Relaxed structures: CoAg3Cu2

Films of CoAg3Cu2 with (100) faces were cut to different thicknesses. Each has the bulk's composition, and bare surfaces. Indices refer to the conventional cell of the ordered crystal (C2/m). The in-plane lattice was held at the bulk's, and all atoms relaxed.

The (100) surface of CoAg3Cu2 (C2/m), 4.1 Å film, spin-polarized, relaxed in PBEsol:
6
Lattice="7.4968 0 0 0 2.7211 0 0 0 15.7645" pbc="T T F"
Ag 7.203 0 6.37
Cu 3.837 0 6.772
Ag 1.78 1.361 7.882
Co 5.528 1.361 7.882
Cu 7.219 0 8.992
Ag 3.853 0 9.394

The (100) surface of CoAg3Cu2 (C2/m), 4.1 Å film, spin-polarized, relaxed in r2SCAN:
6
Lattice="7.4929 0 0 0 2.8007 0 0 0 15.7645" pbc="T T F"
Ag 7.195 0 6.343
Cu 3.822 0 6.77
Ag 1.779 1.4 7.882
Co 5.525 1.4 7.882
Cu 7.228 0 8.995
Ag 3.856 0 9.421

The (100) surface of CoAg3Cu2 (C2/m), 8.2 Å film, spin-polarized, relaxed in PBEsol:
12
Lattice="7.4968 0 0 0 2.7211 0 0 0 19.8631" pbc="T T F"
Ag 7.057 0 6.52
Cu 4.069 0 6.758
Ag 1.827 1.361 7.576
Co 5.551 1.361 8.13
Cu 7.266 0 9.227
Ag 3.7 0 9.348
Ag 1.639 1.361 10.515
Cu 5.57 1.361 10.636
Co 7.285 0 11.733
Ag 3.512 0 12.287
Cu 1.27 1.361 13.105
Ag 5.779 1.361 13.343

The (100) surface of CoAg3Cu2 (C2/m), 8.2 Å film, spin-polarized, relaxed in r2SCAN:
12
Lattice="7.4929 0 0 0 2.8007 0 0 0 19.8631" pbc="T T F"
Ag 7.085 0 6.451
Cu 4.028 0 6.72
Ag 1.832 1.4 7.561
Co 5.556 1.4 8.049
Cu 7.236 0 9.241
Ag 3.715 0 9.353
Ag 1.622 1.4 10.51
Cu 5.593 1.4 10.623
Co 7.273 0 11.814
Ag 3.504 0 12.302
Cu 1.308 1.4 13.143
Ag 5.744 1.4 13.412

The (100) surface of CoAg3Cu2 (C2/m), 12.3 Å film, spin-polarized, relaxed in PBEsol:
18
Lattice="7.4968 0 0 0 2.7211 0 0 0 23.9617" pbc="T T F"
Ag 7.024 0 6.491
Cu 4.034 0 6.733
Ag 1.757 1.361 7.603
Co 5.538 1.361 8.112
Cu 7.237 0 9.245
Ag 3.652 0 9.283
Ag 1.541 1.361 10.566
Cu 5.643 1.361 10.648
Ag 3.559 0 11.981
Co 7.308 0 11.981
Cu 1.476 1.361 13.314
Ag 5.578 1.361 13.395
Ag 3.467 0 14.678
Cu 7.378 0 14.717
Co 1.581 1.361 15.85
Ag 5.361 1.361 16.359
Cu 3.085 0 17.228
Ag 0.095 0 17.471

The (100) surface of CoAg3Cu2 (C2/m), 16.4 Å film, spin-polarized, relaxed in PBEsol:
24
Lattice="7.4968 0 0 0 2.7211 0 0 0 28.0603" pbc="T T F"
Ag 7.035 0 6.494
Cu 4.039 0 6.737
Ag 1.773 1.361 7.592
Co 5.543 1.361 8.109
Cu 7.239 0 9.242
Ag 3.663 0 9.29
Ag 1.549 1.361 10.55
Cu 5.639 1.361 10.643
Ag 3.535 0 12.002
Co 7.319 0 11.956
Cu 1.452 1.361 13.317
Ag 5.576 1.361 13.348
Ag 3.322 0 14.712
Cu 7.446 0 14.743
Co 1.579 1.361 16.105
Ag 5.364 1.361 16.058
Cu 3.26 0 17.418
Ag 7.349 0 17.51
Cu 1.659 1.361 18.819
Ag 5.235 1.361 18.77
Co 3.355 0 19.951
Ag 7.125 0 20.468
Cu 4.86 1.361 21.323
Ag 1.863 1.361 21.566

The (100) surface of CoAg3Cu2 (C2/m), 16.4 Å film, spin-polarized, relaxed in r2SCAN:
24
Lattice="7.4929 0 0 0 2.8007 0 0 0 28.0603" pbc="T T F"
Ag 7.053 0 6.346
Cu 4.007 0 6.636
Ag 1.777 1.4 7.513
Co 5.551 1.4 7.969
Ag 3.684 0 9.231
Cu 7.228 0 9.169
Ag 1.545 1.4 10.48
Cu 5.653 1.4 10.567
Co 7.318 0 11.931
Ag 3.527 0 11.972
Cu 1.45 1.4 13.319
Ag 5.572 1.4 13.341
Ag 3.322 0 14.719
Cu 7.444 0 14.741
Co 1.576 1.4 16.13
Ag 5.367 1.4 16.088
Cu 3.24 0 17.493
Ag 7.349 0 17.58
Ag 5.209 1.4 18.829
Cu 1.666 1.4 18.892
Co 3.343 0 20.091
Ag 7.116 0 20.548
Cu 4.887 1.4 21.424
Ag 1.841 1.4 21.714
